Relaxed structures: Y2C

Biaxial strain was applied to Y2C in the (0001) plane. Positive strain is tensile. The atoms and the rest of the lattice relaxed, so that the only stress is the imposed one.

Y2C (R-3m), -1% biaxial strain in the (0001) plane, relaxed in PBEsol (our DFT code):
{"group": "R-3m", "cell": {"a": 3.526, "c": 18.346}, "sites": [["C", "3a", 0, 0, 0], ["Y", "6c", 0, 0, 0.2601]]}

Y2C (R-3m), -1% biaxial strain in the (0001) plane, relaxed in PBE (Quantum ESPRESSO):
{"group": "R-3m", "cell": {"a": 3.568, "c": 18.479}, "sites": [["C", "3a", 0, 0, 0], ["Y", "6c", 0, 0, 0.2601]]}

Y2C (R-3m), -1% biaxial strain in the (0001) plane, relaxed in r2SCAN (our DFT code):
{"group": "R-3m", "cell": {"a": 3.581, "c": 18.471}, "sites": [["C", "3a", 0, 0, 0], ["Y", "6c", 0, 0, 0.2601]]}

Y2C (R-3m), -2% biaxial strain in the (0001) plane, relaxed in PBEsol (our DFT code):
{"group": "R-3m", "cell": {"a": 3.491, "c": 18.421}, "sites": [["C", "3a", 0, 0, 0], ["Y", "6c", 0, 0, 0.26]]}

Y2C (R-3m), -2% biaxial strain in the (0001) plane, relaxed in PBE (Quantum ESPRESSO):
{"group": "R-3m", "cell": {"a": 3.532, "c": 18.55}, "sites": [["C", "3a", 0, 0, 0], ["Y", "6c", 0, 0, 0.2601]]}

Y2C (R-3m), -2% biaxial strain in the (0001) plane, relaxed in r2SCAN (our DFT code):
{"group": "R-3m", "cell": {"a": 3.545, "c": 18.542}, "sites": [["C", "3a", 0, 0, 0], ["Y", "6c", 0, 0, 0.2601]]}

Y2C (R-3m), -3% biaxial strain in the (0001) plane, relaxed in PBEsol (our DFT code):
{"group": "R-3m", "cell": {"a": 3.455, "c": 18.498}, "sites": [["C", "3a", 0, 0, 0], ["Y", "6c", 0, 0, 0.26]]}

Y2C (R-3m), -3% biaxial strain in the (0001) plane, relaxed in PBE (Quantum ESPRESSO):
{"group": "R-3m", "cell": {"a": 3.496, "c": 18.623}, "sites": [["C", "3a", 0, 0, 0], ["Y", "6c", 0, 0, 0.26]]}

Y2C (R-3m), -3% biaxial strain in the (0001) plane, relaxed in r2SCAN (our DFT code):
{"group": "R-3m", "cell": {"a": 3.508, "c": 18.612}, "sites": [["C", "3a", 0, 0, 0], ["Y", "6c", 0, 0, 0.26]]}

Y2C (R-3m), -3% biaxial strain in the (0001) plane, other dimensions held, relaxed in PBEsol (our DFT code):
{"group": "R-3m", "cell": {"a": 3.455, "c": 18.271}, "sites": [["C", "3a", 0, 0, 0], ["Y", "6c", 0, 0, 0.2593]]}

Y2C (R-3m), -3% biaxial strain in the (0001) plane, other dimensions held, relaxed in PBE (Quantum ESPRESSO):
{"group": "R-3m", "cell": {"a": 3.496, "c": 18.408}, "sites": [["C", "3a", 0, 0, 0], ["Y", "6c", 0, 0, 0.2594]]}

Y2C (R-3m), -3% biaxial strain in the (0001) plane, other dimensions held, relaxed in r2SCAN (our DFT code):
{"group": "R-3m", "cell": {"a": 3.508, "c": 18.399}, "sites": [["C", "3a", 0, 0, 0], ["Y", "6c", 0, 0, 0.2594]]}
